Relaxed structures: Mg5CuO6

In Mg5CuO6, one Cu atom in 4 was replaced by Fe, Ag or Au. All runs used one cell of 48 atoms, in which the atoms and the lattice relaxed.

Mg5CuO6 (C2/m), spin-polarized, relaxed in r2SCAN:
{"group": "C2/m", "cell": {"a": 5.244, "b": 8.795, "c": 5.248, "beta": 112.06}, "sites": [["Cu", "2a", 0, 0, 0], ["Mg", "2d", 0, 0.5, 0.5], ["Mg", "4g", 0, 0.3356, 0], ["Mg", "4h", 0, 0.1631, 0.5], ["O", "4i", 0.234, 0.5, 0.2651], ["O", "8j", 0.2433, 0.1667, 0.2465]]}

Mg5CuO6 (C2/m), spin-polarized, relaxed in PBEsol:
{"group": "C2/m", "cell": {"a": 5.256, "b": 8.805, "c": 5.26, "beta": 112.15}, "sites": [["Cu", "2a", 0, 0, 0], ["Mg", "2d", 0, 0.5, 0.5], ["Mg", "4g", 0, 0.3358, 0], ["Mg", "4h", 0, 0.1626, 0.5], ["O", "4i", 0.2331, 0.5, 0.2656], ["O", "8j", 0.2425, 0.1666, 0.2464]]}

Mg5CuO6 (C2/m), spin-polarized, relaxed in r2SCAN+rVV10:
{"group": "C2/m", "cell": {"a": 5.228, "b": 8.779, "c": 5.231, "beta": 111.96}, "sites": [["Cu", "2a", 0, 0, 0], ["Mg", "2d", 0, 0.5, 0.5], ["Mg", "4g", 0, 0.3356, 0], ["Mg", "4h", 0, 0.1632, 0.5], ["O", "4i", 0.2344, 0.5, 0.2648], ["O", "8j", 0.2436, 0.1667, 0.2466]]}

Fe substituting for Cu in Mg5CuO6 (C2/m), 1 in 4, spin-polarized, relaxed in r2SCAN:
{"group": "C2/m", "cell": {"a": 13.227, "b": 8.863, "c": 9.844, "beta": 128.79}, "sites": [["Cu", "2d", 0, 0.5, 0.5], ["Cu", "4i", 0.2495, 0, 0.7496], ["Fe", "2a", 0, 0, 0], ["Mg", "4g", 0, 0.3381, 0], ["Mg", "4h", 0, 0.1651, 0.5], ["Mg", "4i", 0.1261, 0.5, 0.8753], ["Mg", "4i", 0.1266, 0, 0.3793], ["Mg", "8j", 0.1248, 0.3374, 0.3751], ["Mg", "8j", 0.1252, 0.1652, 0.8725], ["Mg", "8j", 0.2481, 0.3326, 0.7469], ["O", "4i", 0.0512, 0, 0.6837], ["O", "4i", 0.0513, 0.5, 0.1839], ["O", "4i", 0.1857, 0, 0.062], ["O", "4i", 0.1987, 0.5, 0.5668], ["O", "8j", 0.0605, 0.1664, 0.1826], ["O", "8j", 0.0635, 0.3322, 0.688], ["O", "8j", 0.1882, 0.1693, 0.563], ["O", "8j", 0.1891, 0.3321, 0.0627]]}

Fe substituting for Cu in Mg5CuO6 (C2/m), 1 in 4, spin-polarized, relaxed in PBEsol:
{"group": "C2/m", "cell": {"a": 13.239, "b": 8.872, "c": 9.858, "beta": 128.79}, "sites": [["Cu", "2d", 0, 0.5, 0.5], ["Cu", "4i", 0.2496, 0, 0.7495], ["Fe", "2a", 0, 0, 0], ["Mg", "4g", 0, 0.3381, 0], ["Mg", "4h", 0, 0.1651, 0.5], ["Mg", "4i", 0.1261, 0.5, 0.8753], ["Mg", "4i", 0.1268, 0, 0.3797], ["Mg", "8j", 0.1248, 0.3378, 0.3751], ["Mg", "8j", 0.1253, 0.1647, 0.8723], ["Mg", "8j", 0.2479, 0.3326, 0.7467], ["O", "4i", 0.0511, 0, 0.6837], ["O", "4i", 0.0513, 0.5, 0.1838], ["O", "4i", 0.1851, 0, 0.0618], ["O", "4i", 0.1988, 0.5, 0.5671], ["O", "8j", 0.0604, 0.1655, 0.1821], ["O", "8j", 0.0634, 0.3322, 0.6883], ["O", "8j", 0.1884, 0.1695, 0.563], ["O", "8j", 0.189, 0.332, 0.0626]]}

Fe substituting for Cu in Mg5CuO6 (C2/m), 1 in 4, spin-polarized, relaxed in r2SCAN+rVV10:
{"group": "C2/m", "cell": {"a": 13.191, "b": 8.844, "c": 9.822, "beta": 128.79}, "sites": [["Cu", "2d", 0, 0.5, 0.5], ["Cu", "4i", 0.2495, 0, 0.7496], ["Fe", "2a", 0, 0, 0], ["Mg", "4g", 0, 0.3381, 0], ["Mg", "4h", 0, 0.165, 0.5], ["Mg", "4i", 0.1263, 0.5, 0.8753], ["Mg", "4i", 0.1265, 0, 0.3791], ["Mg", "8j", 0.1248, 0.3374, 0.3751], ["Mg", "8j", 0.1251, 0.1652, 0.8725], ["Mg", "8j", 0.2482, 0.3327, 0.7469], ["O", "4i", 0.0514, 0, 0.6838], ["O", "4i", 0.0514, 0.5, 0.1839], ["O", "4i", 0.1861, 0, 0.0621], ["O", "4i", 0.1986, 0.5, 0.5668], ["O", "8j", 0.0606, 0.1667, 0.1829], ["O", "8j", 0.0634, 0.3323, 0.6879], ["O", "8j", 0.1882, 0.1692, 0.563], ["O", "8j", 0.1891, 0.3321, 0.0628]]}

Ag substituting for Cu in Mg5CuO6 (C2/m), 1 in 4, spin-polarized, relaxed in r2SCAN:
{"group": "C2/m", "cell": {"a": 13.471, "b": 8.842, "c": 9.861, "beta": 129.05}, "sites": [["Ag", "2a", 0, 0, 0], ["Cu", "2d", 0, 0.5, 0.5], ["Cu", "4i", 0.2493, 0.5, 0.2492], ["Mg", "4g", 0, 0.3372, 0], ["Mg", "4h", 0, 0.1643, 0.5], ["Mg", "4i", 0.1229, 0.5, 0.8738], ["Mg", "4i", 0.125, 0, 0.3776], ["Mg", "8j", 0.1259, 0.3383, 0.3773], ["Mg", "8j", 0.1261, 0.1638, 0.8743], ["Mg", "8j", 0.2484, 0.335, 0.7489], ["O", "4i", 0.051, 0.5, 0.184], ["O", "4i", 0.0511, 0, 0.6839], ["O", "4i", 0.2012, 0.5, 0.5686], ["O", "4i", 0.2056, 0, 0.0683], ["O", "8j", 0.0596, 0.3338, 0.6817], ["O", "8j", 0.0625, 0.1755, 0.193], ["O", "8j", 0.1891, 0.3324, 0.0667], ["O", "8j", 0.1894, 0.1658, 0.5675]]}

Ag substituting for Cu in Mg5CuO6 (C2/m), 1 in 4, spin-polarized, relaxed in PBEsol:
{"group": "C2/m", "cell": {"a": 13.506, "b": 8.852, "c": 9.873, "beta": 129.08}, "sites": [["Ag", "2a", 0, 0, 0], ["Cu", "2d", 0, 0.5, 0.5], ["Cu", "4i", 0.2493, 0.5, 0.2491], ["Mg", "4g", 0, 0.3373, 0], ["Mg", "4h", 0, 0.164, 0.5], ["Mg", "4i", 0.123, 0.5, 0.8739], ["Mg", "4i", 0.125, 0, 0.3775], ["Mg", "8j", 0.1259, 0.3389, 0.3772], ["Mg", "8j", 0.1261, 0.1633, 0.8742], ["Mg", "8j", 0.2484, 0.3352, 0.7489], ["O", "4i", 0.0504, 0.5, 0.1836], ["O", "4i", 0.0505, 0, 0.6836], ["O", "4i", 0.2019, 0.5, 0.569], ["O", "4i", 0.2057, 0, 0.0685], ["O", "8j", 0.0593, 0.334, 0.6812], ["O", "8j", 0.062, 0.1752, 0.1925], ["O", "8j", 0.1894, 0.3325, 0.0671], ["O", "8j", 0.1897, 0.1657, 0.5678]]}

Ag substituting for Cu in Mg5CuO6 (C2/m), 1 in 4, spin-polarized, relaxed in r2SCAN+rVV10:
{"group": "C2/m", "cell": {"a": 13.42, "b": 8.826, "c": 9.839, "beta": 129.03}, "sites": [["Ag", "2a", 0, 0, 0], ["Cu", "2d", 0, 0.5, 0.5], ["Cu", "4i", 0.2493, 0.5, 0.2492], ["Mg", "4g", 0, 0.3371, 0], ["Mg", "4h", 0, 0.1643, 0.5], ["Mg", "4i", 0.1228, 0.5, 0.8738], ["Mg", "4i", 0.125, 0, 0.3775], ["Mg", "8j", 0.1259, 0.3383, 0.3774], ["Mg", "8j", 0.1261, 0.1639, 0.8743], ["Mg", "8j", 0.2484, 0.335, 0.749], ["O", "4i", 0.0513, 0, 0.6841], ["O", "4i", 0.0514, 0.5, 0.1841], ["O", "4i", 0.201, 0.5, 0.5686], ["O", "4i", 0.2055, 0, 0.0683], ["O", "8j", 0.0596, 0.3338, 0.6818], ["O", "8j", 0.0627, 0.1755, 0.1932], ["O", "8j", 0.1889, 0.3324, 0.0665], ["O", "8j", 0.1893, 0.1658, 0.5673]]}

Au substituting for Cu in Mg5CuO6 (C2/m), 1 in 4, spin-polarized, relaxed in r2SCAN:
{"group": "C2/m", "cell": {"a": 13.573, "b": 8.835, "c": 9.871, "beta": 129.17}, "sites": [["Au", "2a", 0, 0, 0], ["Cu", "2d", 0, 0.5, 0.5], ["Cu", "4i", 0.2488, 0.5, 0.2489], ["Mg", "4g", 0, 0.3372, 0], ["Mg", "4h", 0, 0.1642, 0.5], ["Mg", "4i", 0.1206, 0.5, 0.8729], ["Mg", "4i", 0.1251, 0, 0.3784], ["Mg", "8j", 0.1263, 0.3383, 0.3782], ["Mg", "8j", 0.1272, 0.1633, 0.8751], ["Mg", "8j", 0.2474, 0.3357, 0.7492], ["O", "4i", 0.0508, 0, 0.684], ["O", "4i", 0.0515, 0.5, 0.1844], ["O", "4i", 0.2023, 0.5, 0.5696], ["O", "4i", 0.2116, 0, 0.0701], ["O", "8j", 0.0585, 0.3335, 0.6809], ["O", "8j", 0.0622, 0.1759, 0.1937], ["O", "8j", 0.188, 0.3316, 0.0667], ["O", "8j", 0.1895, 0.166, 0.5677]]}

Au substituting for Cu in Mg5CuO6 (C2/m), 1 in 4, spin-polarized, relaxed in PBEsol:
{"group": "C2/m", "cell": {"a": 13.622, "b": 8.839, "c": 9.875, "beta": 129.21}, "sites": [["Au", "2a", 0, 0, 0], ["Cu", "2d", 0, 0.5, 0.5], ["Cu", "4i", 0.2486, 0.5, 0.2487], ["Mg", "4g", 0, 0.3381, 0], ["Mg", "4h", 0, 0.164, 0.5], ["Mg", "4i", 0.1204, 0.5, 0.8731], ["Mg", "4i", 0.1261, 0, 0.3807], ["Mg", "8j", 0.1264, 0.3383, 0.3783], ["Mg", "8j", 0.1291, 0.1625, 0.8757], ["Mg", "8j", 0.2452, 0.3358, 0.7483], ["O", "4i", 0.0497, 0, 0.6834], ["O", "4i", 0.0513, 0.5, 0.1846], ["O", "4i", 0.2029, 0.5, 0.5701], ["O", "4i", 0.2121, 0, 0.0705], ["O", "8j", 0.0581, 0.3319, 0.6822], ["O", "8j", 0.0605, 0.1705, 0.1879], ["O", "8j", 0.1872, 0.3303, 0.0655], ["O", "8j", 0.1898, 0.1678, 0.5662]]}

Au substituting for Cu in Mg5CuO6 (C2/m), 1 in 4, spin-polarized, relaxed in r2SCAN+rVV10:
{"group": "C2/m", "cell": {"a": 13.519, "b": 8.82, "c": 9.848, "beta": 129.14}, "sites": [["Au", "2a", 0, 0, 0], ["Cu", "2d", 0, 0.5, 0.5], ["Cu", "4i", 0.2488, 0.5, 0.2489], ["Mg", "4g", 0, 0.3372, 0], ["Mg", "4h", 0, 0.1642, 0.5], ["Mg", "4i", 0.1205, 0.5, 0.8729], ["Mg", "4i", 0.125, 0, 0.3783], ["Mg", "8j", 0.1264, 0.3383, 0.3784], ["Mg", "8j", 0.1272, 0.1634, 0.8751], ["Mg", "8j", 0.2475, 0.3357, 0.7493], ["O", "4i", 0.0511, 0, 0.6841], ["O", "4i", 0.0519, 0.5, 0.1846], ["O", "4i", 0.2021, 0.5, 0.5696], ["O", "4i", 0.2115, 0, 0.07], ["O", "8j", 0.0585, 0.3334, 0.681], ["O", "8j", 0.0624, 0.176, 0.1939], ["O", "8j", 0.1879, 0.3316, 0.0665], ["O", "8j", 0.1894, 0.166, 0.5676]]}
